Trigonal Fe2Co2PdPtMnNi from first principles

This crystal was modelled from FeCoPtNi (R3m; itself made from Ni3Fe by substitution) by making a 1 + 1 superlattice of Pt and Pd (0001) planes, then replacing 50% of the Ni by Mn in an ordered pattern.

Method
The geometry is from PBE (420 eV cutoff) under symmetry constraints. Single-point runs followed with r2SCAN+rVV10. Values from the machine-learned potential MACE-MPA-0 follow a separate relaxation.

Computing times, on virtual CPUs of a shared Intel Xeon (Granite Rapids) server
Method | k-points | One run
PBE | 8×8×8 | 2.2 min on 8 CPUs
r2SCAN+rVV10 | 8×8×8 | 7.9 min on 1 CPU
MACE-MPA-0 | n/a | under 1 s on 1 CPU
One run is the wall time to compute the 8-atom cell from scratch, at fixed geometry with those k-points, plus any analysis of its bands, orbitals and charges, which differs between methods.

The formation energy's elemental references include antiferromagnetic fcc Mn. Bulk Fe2Co2PdPtMnNi was computed with parallel spins. At its relaxed geometry under PBE, the lower of two antiparallel starts ends within 15 meV per magnetic atom, so the true order is left open.

Properties
Property | Method and value
Formation energy (eV/atom) | PBE gives 0.064, MACE-MPA-0 gives 0.035
Spin moment per atom (μB) | PBE gives 1.74, r2SCAN+rVV10 gives 1.87
Volume per atom (Å³) | PBE gives 12.99, MACE-MPA-0 gives 12.94
Bulk modulus (GPa) | MACE-MPA-0 gives 154

It has no band gap in PBE.

Stability
At 0 K, MACE-MPA-0 finds no imaginary vibration at the zone centre. In PBE it is unstable against its elements.

Structure
The crystal is trigonal (R3m). Its primitive cell in POSCAR format:
Fe2Co2PdPtMnNi
1.0
1.3502 -2.3386 0
-2.7004 0 0
-1.3502 0.7795 -16.4562
Fe Co Mn Ni Pd Pt
2 2 1 1 1 1
Direct
0.998 0.002 0.9939
0.4969 0.5031 0.4906
0.6259 0.3741 0.8777
0.1249 0.8751 0.3748
0.2525 0.7475 0.7576
0.7527 0.2473 0.258
0.8742 0.1258 0.6225
0.375 0.625 0.1249